Ca4ZrCr3O12 (Cmmm)

The starting structure is that of Sr4HfTi3O12 (Cmmm), with Ti replaced by Cr, Sr replaced by Ca, and Hf replaced by Zr.

Method
VASP relaxed the atoms and the lattice in PBE+U, with PBE PAW potentials (O, Ca_pv, Cr_pv, Zr_sv), a 520 eV cutoff, Gaussian smearing of 0.05 eV, U = 3.7 eV on Cr d and 3×3×6 k-points along the computed cell's own vectors. r2SCAN was run once at that geometry, with no U, from the same starting spins. Its potential for Cr has the 3p shell in the core. The spins are collinear and spin–orbit coupling is left out, so no moment has an orbital part. An atom's moment is the part within a sphere round it, so the atoms' moments needn't add up to the cell's. In a test, such moments on V to Ni lay typically 0.2 to 0.4 μB from measured ordered moments. In a test, a search of spin orders like the one below ended with antiparallel spins for three in four known antiferromagnets, and with parallel ones for seven in eight ferromagnets.

Computing times, on virtual CPUs of a shared Intel Xeon server
Method | k-points | Work | Runs | Total CPU time
PBE+U (VASP) | 3×3×6 | 1 cell of 20 atoms, relaxed | 7 | 6.4 h
r2SCAN (VASP) | 3×3×6 | 1 cell of 20 atoms, fixed geometry | 1 | 44 min
A total includes any relaxation, mostly from another method's geometry, and further runs for band edges, spin states, other properties or references, whose cells and meshes can differ.

A machine-learned potential finds that the relaxed structure, once disturbed, distorts and gains about 71 meV per atom or more. In a metal, r2SCAN tends to overstate moments. The PBE+U formation energy is against the pure elements, each relaxed by the same method but with no U on Cr. It includes the fitted corrections of Wang et al. (2021) that the Materials Project uses: −0.687 eV for each O and −1.999 eV for each Cr. In a test on known compounds, such values lay typically 0.05 eV per atom from measured enthalpies, and over 0.18 in one case of ten. It doesn't show whether the crystal is stable against other compounds.

Results
Property | Method and value
Net spin moment of the 20-atom cell | PBE+U gives 6.13 μB, r2SCAN gives 6.00 μB
Formation energy | PBE+U gives −2.793 eV/atom
Volume | PBE+U gives 11.95 Å³ per atom

In PBE+U the state given has parallel spins, and no gap or one of under 0.1 eV. Its spins started with sizes of 4 μB on Cr. The crystal was first relaxed from a start with parallel spins, and two other patterns of signs were then tried at that geometry. The first state is the one given. The nearest other had antiparallel spins that don't cancel, with a net moment of 1.94 μB for this cell, and lay 158 meV per atom of Cr above it. An order that wasn't tried may lie lower. The relaxation kept the symmetry of the atoms and their starting spins. Any distortions of under 0.02 Å were then averaged out.

Structure
The crystal is orthorhombic, Cmmm (No. 65), with a = 7.753 Å, b = 15.430 Å, c = 3.996 Å. These and the sites are of the conventional cell, and the computed one has 20 atoms.

Element | Site | Position | Spin moment in PBE+U (μB) | Spin moment in r2SCAN (μB)
O | 4i | 0, 0.3756, 0 | −0.04 | −0.04
O | 4i | 0, 0.1332, 0 | −0.04 | −0.03
O | 4e | 1/4, 1/4, 0 | −0.04 | −0.06
O | 4g | 0.2630, 0, 0 | −0.03 | −0.02
O | 4j | 0, 0.2606, 1/2 | 0.02 | 0.03
O | 2c | 0, 1/2, 1/2 | 0.04 | 0.01
O | 2d | 0, 0, 1/2 | 0.02 | −0.01
Ca | 8q | 0.2741, 0.1305, 1/2 | 0.01 | 0.01
Cr | 4i | 0, 0.2510, 0 | 2.06 | 2.06
Cr | 2b | 0, 1/2, 0 | 2.01 | 1.91
Zr | 2a | 0, 0, 0 | 0.01 | 0.03